Computed properties of Sn3Zn5Se7Te (Pm)

Sn3Zn5Se7Te was derived from Sn3Ge5Se7Te (Pm; itself made from GeSe by substitution) by replacing Ge by Zn.

Method
The geometry is from rev-vdW-DF2 (VASP, 500 eV cutoff) under symmetry constraints. Single-point runs followed with the hybrid PBE0@PBE (GPAW) and TASK (GPAW).

Computing times, on virtual CPUs of a shared server
Method | k-points | One run
rev-vdW-DF2 (VASP) | 3×7×2 | not given
TASK (GPAW) | 3×7×2 | 12 min on 8 CPUs
PBE0@PBE (GPAW) | 2×4×1 | 2.9 min on 4 CPUs
One run is the wall time to compute the 16-atom cell from scratch, at fixed geometry with those k-points, plus any analysis of its bands, orbitals and charges, which differs between methods.

An atom moved by 1.4 Å as the cell relaxed, so its bonds may not be those that it was built with. Spin-orbit coupling is left out of the properties listed below, though the crystal holds Te.

Structure
The crystal is monoclinic (Pm). Its primitive cell in fractional coordinates:
a, b, c = 9.148, 4.023, 12.065 Å; α, β, γ = 90°, 95.11°, 90°
Zn 0.1078 0.5 0.1952
Zn 0.4389 0 0.8126
Zn 0.1617 0.5 0.7331
Zn 0.5552 0.5 0.1637
Zn 0.8231 0 0.252
Se 0.3387 0.5 0.8931
Se 0.2292 0 0.1437
Se 0.0354 0 0.6638
Se 0.5048 0.5 0.3562
Se 0.7434 0.5 0.838
Se 0.6582 0 0.086
Se 0.5027 0 0.6227
Sn 0.3038 0 0.3843
Sn 0.9441 0 0.8867
Sn 0.7105 0.5 0.6077
Te 0.9424 0.5 0.3611

Properties
Property | Method and value
Band gap (eV) | rev-vdW-DF2 gives 1.24, PBE0@PBE gives 2.53, TASK gives 2.31
Formation energy (eV/atom) | rev-vdW-DF2 gives −0.401
Volume per atom (Å³) | rev-vdW-DF2 gives 27.64
Harmonic-mean electron mass (m_e) | rev-vdW-DF2 gives 0.377, TASK gives 0.561
Harmonic-mean hole mass (m_e) | rev-vdW-DF2 gives 0.77, TASK gives 0.90

In rev-vdW-DF2 the gap is indirect; the conduction edge is mainly Zn s, Se p and Sn p.